Relaxed structures: Sb2S3

In strained Sb2S3, one S atom in 21 (6-fold site) was replaced by As or Bi. All runs used one cell of 35 atoms, in which the atoms and the lattice normal to the strained plane relaxed.

As substituting for S (6-fold site) in Sb2S3 (R-3m), under +1.5% of biaxial strain in the (0001) plane, 1 in 21, relaxed in PBE+D3(BJ) (VASP):
{"group": "R-3", "cell": {"a": 10.418, "c": 26.631}, "sites": [["As", "3a", 0, 0, 0], ["S", "6c", 0, 0, 0.2128], ["S", "18f", 0.0493, 0.8089, 0.881], ["S", "18f", 0.0496, 0.8026, 0.6666], ["S", "18f", 0.0624, 0.8272, 0.4537], ["Sb", "6c", 0, 0, 0.4019], ["Sb", "18f", 0.0444, 0.805, 0.2661], ["Sb", "18f", 0.0473, 0.8093, 0.065]]}

Bi substituting for S (6-fold site) in Sb2S3 (R-3m), under +1.5% of biaxial strain in the (0001) plane, 1 in 21, relaxed in PBE+D3(BJ) (VASP):
{"group": "R-3", "cell": {"a": 10.418, "c": 26.982}, "sites": [["Bi", "3a", 0, 0, 0], ["S", "6c", 0, 0, 0.2149], ["S", "18f", 0.0452, 0.7987, 0.6686], ["S", "18f", 0.0547, 0.8139, 0.8807], ["S", "18f", 0.0766, 0.8414, 0.4544], ["Sb", "6c", 0, 0, 0.4023], ["Sb", "18f", 0.0404, 0.8039, 0.2681], ["Sb", "18f", 0.047, 0.8006, 0.0695]]}
